Computed properties of Os2GaP (P21)

Os2GaP was modelled from Fe2GaP (P21; itself made from FeSi by substitution) by replacing Fe by Os.

Method
PBE: plane-wave DFT (VASP), gave the structure
MACE-MPA-0: machine-learned potential, relaxed for itself
r2SCAN: meta-GGA DFT (VASP), at the PBE geometry

Computing times, on virtual CPUs of a shared server
Method | k-points | One run
PBE (VASP) | 9×9×9 | 2.5 min on 4 CPUs
r2SCAN (VASP) | 9×9×9 | 3.3 min on 6 CPUs
MACE-MPA-0 | n/a | under 1 s on 1 CPU
One run is the wall time to compute the 8-atom cell from scratch, at fixed geometry with those k-points, plus any analysis of its bands, orbitals and charges, which differs between methods.

Spin-orbit coupling is left out of the properties listed below, though the crystal holds Os. The formation energy's elemental references include orthorhombic P.

Structure
The crystal is monoclinic, P21 (No. 4), with a = 4.850 Å, b = 4.878 Å, c = 4.913 Å, β = 95.0°. Its sites are P 2a (0.415, 0.676, 0.176); Os 2a (0.383, 0.105, 0.385), 2a (0.156, 0.375, 0.886); Ga 2a (0.080, 0.844, 0.667).

Properties
Property | Method and value
Band gap (eV) | PBE gives 0.24, r2SCAN gives 0.33
Formation energy (eV/atom) | PBE gives −0.096, MACE-MPA-0 gives −0.095
Volume per atom (Å³) | PBE gives 14.47, MACE-MPA-0 gives 14.22
Bulk modulus (GPa) | MACE-MPA-0 gives 184
Harmonic-mean electron mass (m_e) | r2SCAN gives 1.424

The PBE gap is so narrow that the bands may be crossed or inverted.

Stability
At 0 K, MACE-MPA-0 finds no imaginary vibration in a supercell of 64 atoms.